Computed properties of Ca4Se3O (Pm-3m)

Ca4Se3O was built from CaSe (Fm-3m) by replacing 25% of the Se by O in an ordered pattern.

VASP relaxed the cell in PBEsol, with PBE PAW potentials (O, Ca_sv, Se), a 520 eV cutoff, Gaussian smearing of 0.02 eV. A copy was also relaxed with the machine-learned potential MACE-MPA-0.

Computing times, on virtual CPUs of a shared server
Method | k-points | One run
PBEsol (VASP) | 4×4×4 | 76 s on 1 CPU
MACE-MPA-0 | n/a | under 1 s on 1 CPU
One run is the wall time to compute the 8-atom cell from scratch, at fixed geometry with those k-points, plus any analysis of its bands, orbitals and charges, which differs between methods.

A machine-learned potential finds that this structure, once disturbed, distorts and gains at least 134 meV per atom.

Property | Method and value
Band gap (eV) | PBEsol gives 1.86
Formation energy (eV/atom) | PBEsol gives −2.042, MACE-MPA-0 gives −2.048
Volume per atom (Å³) | PBEsol gives 22.97, MACE-MPA-0 gives 23.91
Bulk modulus (GPa) | PBEsol gives 57, MACE-MPA-0 gives 52
Harmonic-mean electron mass (m_e) | PBEsol gives 0.382
Harmonic-mean hole mass (m_e) | PBEsol gives 0.56
Long-wavelength refractive index | PBEsol gives 2.37
Shear modulus (GPa) | PBEsol gives 39, MACE-MPA-0 gives 35
Debye temperature from elasticity (K) | PBEsol gives 375, MACE-MPA-0 gives 358

In PBEsol the gap is direct in this ordered cell; the valence edge is mainly O p and Se p; the conduction edge is mainly Ca d.

At 0 K, PBEsol finds it unstable, with imaginary vibration at the zone centre (down to 210i cm⁻¹).

data_Ca4Se3O
_symmetry_space_group_name_H-M 'Pm-3m'
_symmetry_Int_Tables_number 221
_cell_length_a 5.685
_cell_length_b 5.685
_cell_length_c 5.685
_cell_angle_alpha 90
_cell_angle_beta 90
_cell_angle_gamma 90
loop_
_atom_site_label
_atom_site_fract_x
_atom_site_fract_y
_atom_site_fract_z
Ca1 0 0 0
Ca2 0 0.5 0.5
O1 0.5 0.5 0.5
Se1 0 0 0.5